Relaxed structures: Na2KScF6

In Na2KScF6, every Sc atom was replaced by Al or Bi. Each began in the structure of Na2KScF6, and the atoms and the lattice relaxed within its symmetry.

Na2KAlF6 (Fm-3m), unstable to distortion according to a learned potential, relaxed in PBEsol (GPAW):
{"group": "Fm-3m", "cell": {"a": 8.453}, "sites": [["Al", "4a", 0, 0, 0], ["F", "24e", 0, 0, 0.2148], ["K", "4b", 0, 0, 0.5], ["Na", "8c", 0.25, 0.25, 0.25]]}

Na2KAlF6 (Fm-3m), held on the lattice of Na2KScF6, relaxed in PBEsol (GPAW):
{"group": "Fm-3m", "cell": {"a": 8.855}, "sites": [["Al", "4a", 0, 0, 0], ["F", "24e", 0, 0, 0.2086], ["K", "4b", 0, 0, 0.5], ["Na", "8c", 0.25, 0.25, 0.25]]}
